Relaxed structures: Mg9LaSc2

In Mg9LaSc2, one Sc atom in 6 was replaced by Ti or Zr. All runs used one cell of 36 atoms, in which the atoms and the lattice relaxed.

Mg9LaSc2 (C2/m), relaxed in HSE06:
{"group": "C2/m", "cell": {"a": 10.303, "b": 5.952, "c": 10.295, "beta": 109.53}, "sites": [["La", "2a", 0, 0, 0], ["Mg", "2d", 0, 0.5, 0.5], ["Mg", "4i", 0.0903, 0.5, 0.2611], ["Mg", "4i", 0.1654, 0.5, 0.9973], ["Mg", "8j", 0.1648, 0.2452, 0.7389], ["Sc", "4i", 0.1477, 0, 0.442]]}

Ti substituting for Sc in Mg9LaSc2 (C2/m), 1 in 6, spin-polarized, relaxed in r2SCAN:
36
Lattice="0 -3.4325 9.6807 -8.8978 5.1319 -0.0058 -8.8978 -5.1319 0.0058" pbc="T T T"
Mg -14.83 -1.705 0.023
Mg -8.898 -1.707 0.026
Mg -2.966 -1.705 0.023
La -8.898 -5.128 0.079
Mg -13.313 -2.589 2.531
Mg -10.394 -2.599 2.526
Mg -7.401 -2.599 2.526
Mg -4.482 -2.589 2.531
Mg -14.848 0.023 2.529
Mg -8.898 0.036 2.527
Mg -2.948 0.023 2.529
Mg -10.35 2.565 2.522
Mg -7.446 2.565 2.522
Sc -11.87 0.001 4.248
Sc -5.925 0.001 4.248
Ti -8.898 -5.145 4.303
Mg -14.839 -1.71 4.839
Mg -8.898 -1.727 4.837
Mg -2.956 -1.71 4.839
Sc -11.768 -3.486 5.406
Sc -6.028 -3.486 5.406
Sc -8.898 1.811 5.4
Mg -14.831 -3.458 7.149
Mg -2.965 -3.458 7.149
Mg -10.405 -0.845 7.148
Mg -7.391 -0.845 7.148
Mg -10.347 -5.977 7.163
Mg -7.449 -5.977 7.163
Mg -8.898 -3.467 7.158
Mg -13.324 -0.847 7.152
Mg -4.472 -0.847 7.152
Mg -8.898 -1.72 9.649
La -11.861 -3.435 9.673
La -5.934 -3.435 9.673
Mg -14.832 -1.731 9.651
Mg -2.964 -1.731 9.651

Ti substituting for Sc in Mg9LaSc2 (C2/m), 1 in 6, spin-polarized, relaxed in PBEsol:
36
Lattice="0 -3.4022 9.6391 -8.8197 5.0862 -0.0059 -8.8197 -5.0862 0.006" pbc="T T T"
Mg -14.699 -1.69 0.025
Mg -8.82 -1.693 0.025
Mg -2.94 -1.69 0.025
La -11.758 0 0.004
La -5.881 0 0.004
La -8.82 -5.085 0.061
Mg -13.196 -2.565 2.525
Mg -10.301 -2.584 2.519
Mg -7.338 -2.584 2.519
Mg -4.443 -2.566 2.525
Mg -14.725 0.025 2.522
Mg -8.82 0.035 2.521
Mg -2.914 0.025 2.522
Mg -10.253 2.548 2.515
Mg -7.387 2.547 2.515
Sc -11.764 -0.001 4.247
Sc -5.875 -0.001 4.247
Ti -8.82 -5.105 4.315
Mg -14.717 -1.69 4.818
Mg -8.82 -1.721 4.816
Mg -2.923 -1.69 4.818
Sc -11.668 -3.453 5.367
Sc -5.971 -3.453 5.367
Sc -8.82 1.799 5.357
Mg -10.254 -5.922 7.12
Mg -7.385 -5.922 7.12
Mg -14.697 -3.429 7.115
Mg -8.82 -3.439 7.115
Mg -2.942 -3.429 7.115
Mg -13.204 -0.84 7.119
Mg -10.314 -0.837 7.115
Mg -7.325 -0.837 7.115
Mg -4.435 -0.84 7.119
Mg -14.702 -1.713 9.607
Mg -8.82 -1.709 9.604
Mg -2.937 -1.713 9.607

Ti substituting for Sc in Mg9LaSc2 (C2/m), 1 in 6, spin-polarized, relaxed in HSE06:
36
Lattice="0 -3.4337 9.6858 -8.9088 5.1378 -0.0043 -8.9088 -5.1378 0.0043" pbc="T T T"
Mg -14.846 -1.706 0.025
Mg -8.909 -1.708 0.025
Mg -2.971 -1.706 0.025
La -8.909 -5.131 0.134
Mg -13.328 -2.595 2.541
Mg -10.413 -2.593 2.527
Mg -7.404 -2.593 2.527
Mg -4.49 -2.595 2.541
Mg -14.856 0.024 2.535
Mg -8.909 0.042 2.531
Mg -2.961 0.024 2.535
Mg -10.369 2.558 2.526
Mg -7.449 2.558 2.526
Ti -8.909 -5.153 4.289
Sc -11.885 0.007 4.268
Sc -5.933 0.007 4.268
Mg -14.854 -1.714 4.843
Mg -8.909 -1.725 4.839
Mg -2.963 -1.714 4.843
Sc -11.778 -3.494 5.402
Sc -6.04 -3.494 5.402
Sc -8.909 1.817 5.393
Mg -14.859 -3.461 7.148
Mg -2.959 -3.461 7.148
Mg -10.421 -0.849 7.147
Mg -7.396 -0.849 7.147
Mg -10.358 -5.981 7.166
Mg -7.46 -5.981 7.166
Mg -8.909 -3.469 7.165
Mg -13.344 -0.838 7.152
Mg -4.474 -0.838 7.152
La -11.875 -3.436 9.642
La -5.943 -3.436 9.642
Mg -14.848 -1.733 9.658
Mg -8.909 -1.714 9.654
Mg -2.969 -1.733 9.658

Zr substituting for Sc in Mg9LaSc2 (C2/m), 1 in 6, relaxed in r2SCAN:
36
Lattice="0 -3.4327 9.6869 -8.9039 5.1384 -0.0037 -8.9039 -5.1384 0.0037" pbc="T T T"
Mg -14.839 -1.71 0.019
Mg -8.904 -1.707 0.022
Mg -2.969 -1.71 0.019
La -8.904 -5.147 0.051
La -11.881 0.006 0.075
La -5.927 0.006 0.075
Mg -13.323 -2.588 2.526
Mg -10.393 -2.621 2.533
Mg -7.415 -2.621 2.533
Mg -4.485 -2.588 2.526
Mg -14.881 0.028 2.527
Mg -8.904 0.034 2.53
Mg -2.927 0.028 2.527
Mg -10.343 2.583 2.524
Mg -7.465 2.583 2.524
Zr -8.904 -5.143 4.298
Sc -11.874 0 4.253
Sc -5.934 0 4.253
Mg -14.866 -1.702 4.84
Mg -8.904 -1.746 4.842
Mg -2.942 -1.702 4.84
Sc -11.817 -3.464 5.401
Sc -5.991 -3.464 5.401
Sc -8.904 1.774 5.398
Mg -10.352 -5.979 7.144
Mg -7.455 -5.979 7.144
Mg -8.904 -3.472 7.142
Mg -14.819 -3.463 7.154
Mg -2.989 -3.463 7.154
Mg -13.319 -0.86 7.155
Mg -4.489 -0.86 7.155
Mg -10.407 -0.83 7.156
Mg -7.401 -0.83 7.156
Mg -14.847 -1.717 9.648
Mg -8.904 -1.734 9.648
Mg -2.961 -1.717 9.648

Zr substituting for Sc in Mg9LaSc2 (C2/m), 1 in 6, relaxed in PBEsol:
36
Lattice="0 -3.4029 9.653 -8.8252 5.0921 -0.0043 -8.8252 -5.0921 0.0043" pbc="T T T"
Mg -14.708 -1.695 0.02
Mg -8.825 -1.692 0.023
Mg -2.942 -1.695 0.02
La -8.825 -5.1 0.063
La -11.776 0.005 0.085
La -5.875 0.005 0.085
Mg -13.205 -2.566 2.519
Mg -10.302 -2.598 2.524
Mg -7.349 -2.598 2.524
Mg -4.446 -2.566 2.519
Mg -14.749 0.027 2.518
Mg -8.825 0.034 2.525
Mg -2.902 0.027 2.518
Mg -10.251 2.56 2.515
Mg -7.399 2.56 2.515
Sc -11.769 -0.001 4.249
Sc -5.882 -0.001 4.249
Zr -8.825 -5.1 4.305
Mg -14.735 -1.687 4.823
Mg -8.825 -1.732 4.824
Mg -2.916 -1.687 4.823
Sc -11.703 -3.439 5.361
Sc -5.947 -3.439 5.361
Sc -8.825 1.77 5.358
Mg -10.261 -5.927 7.121
Mg -7.389 -5.927 7.121
Mg -14.685 -3.433 7.125
Mg -8.825 -3.44 7.117
Mg -2.966 -3.433 7.125
Mg -13.199 -0.855 7.126
Mg -4.451 -0.855 7.126
Mg -10.314 -0.82 7.127
Mg -7.336 -0.82 7.127
Mg -14.715 -1.703 9.612
Mg -8.825 -1.718 9.612
Mg -2.935 -1.703 9.612

Zr substituting for Sc in Mg9LaSc2 (C2/m), 1 in 6, relaxed in HSE06:
36
Lattice="0 -3.4345 9.7062 -8.9037 5.1406 -0.0038 -8.9037 -5.1406 0.0038" pbc="T T T"
Mg -14.838 -1.711 0.016
Mg -8.904 -1.707 0.02
Mg -2.969 -1.711 0.016
La -8.904 -5.155 0.067
La -11.885 0.009 0.125
La -5.922 0.009 0.125
Mg -13.318 -2.59 2.535
Mg -10.389 -2.63 2.54
Mg -7.419 -2.63 2.54
Mg -4.489 -2.59 2.535
Mg -14.891 0.028 2.532
Mg -8.904 0.036 2.54
Mg -2.917 0.028 2.532
Mg -10.338 2.589 2.531
Mg -7.469 2.589 2.531
Zr -8.904 -5.147 4.341
Sc -11.875 0.002 4.274
Sc -5.932 0.002 4.274
Mg -14.872 -1.699 4.849
Mg -2.935 -1.699 4.849
Mg -8.904 -1.754 4.851
Sc -11.805 -3.474 5.386
Sc -6.002 -3.474 5.386
Sc -8.904 1.787 5.384
Mg -10.349 -5.982 7.147
Mg -7.459 -5.982 7.147
Mg -8.904 -3.477 7.144
Mg -14.808 -3.467 7.161
Mg -3 -3.467 7.161
Mg -13.312 -0.868 7.161
Mg -4.495 -0.868 7.161
Mg -10.403 -0.82 7.162
Mg -7.404 -0.82 7.162
Mg -14.849 -1.715 9.658
Mg -8.904 -1.739 9.657
Mg -2.958 -1.715 9.658
